Sr6W2N6O (R-3)

Sr6W2N6O was derived from Ba6W2N6O (R-3) by replacing Ba by Sr.

How was it computed?
Structure relaxed by r2SCAN in the program VASP. Also run on that structure: the hybrid HSE06 (VASP). Relaxed separately: PBEsol (VASP).

Computing times, on virtual CPUs of a shared Intel Xeon server
Method | k-points | One run
r2SCAN (VASP) | 4×4×4 | 4.6 min on 2 CPUs
PBEsol (VASP) | 4×4×4 | 3.2 min on 2 CPUs
SCAN (VASP) | 4×4×4 | 5.6 min on 2 CPUs
mTASK (VASP) | 4×4×4 | 4.4 min on 2 CPUs
PBEsol0 (VASP) | 2×2×2 | 3.4 min on 12 CPUs
HSE06 (VASP) | 2×2×2 | 3 min on 12 CPUs
One run is the wall time to compute the 15-atom cell from scratch, at fixed geometry with those k-points, plus any analysis of its bands, orbitals and charges, which differs between methods.

Spin-orbit coupling is left out of the properties listed below, though the crystal holds W.

Where are the atoms?
The crystal is trigonal (R-3). Its primitive cell in extended XYZ format, in Å:
15
Lattice="3.8626 2.2301 5.5703 -3.8626 2.2301 5.5703 0 -4.4601 5.5703" pbc="T T T"
N -0.8 -2.796 9.611
N 0.8 2.796 7.1
N 2.822 0.705 9.611
N -2.822 -0.705 7.1
N -2.021 2.091 9.611
N 2.021 -2.091 7.1
O 0 0 0
Sr 2.381 0.669 6.948
Sr -2.381 -0.669 9.763
Sr -1.77 1.727 6.948
Sr 1.77 -1.727 9.763
Sr -0.611 -2.397 6.948
Sr 0.611 2.397 9.763
W 0 0 4.216
W 0 0 12.495

What is known of its stability?
At 0 K, the machine-learned potential PET-OMat-S finds no imaginary vibration at the zone centre.

What does the calculation predict?
Property | Method and value
Band gap (eV) | r2SCAN gives 1.48, HSE06 gives 1.99, PBEsol gives 1.13
Formation energy (eV/atom) | r2SCAN gives −1.297, PBEsol gives −1.162
Volume per atom (Å³) | r2SCAN gives 19.19, PBEsol gives 18.69
Harmonic-mean electron mass (m_e) | r2SCAN gives 1.487, PBEsol gives 1.360

In r2SCAN the gap is indirect; the valence edge is mainly W d and N p; the conduction edge is mainly Sr d and W d. mTASK in the program VASP disagrees on the band gap, giving 2.94 eV. The hybrid PBEsol0 in the program VASP disagrees on the band gap, giving 2.62 eV.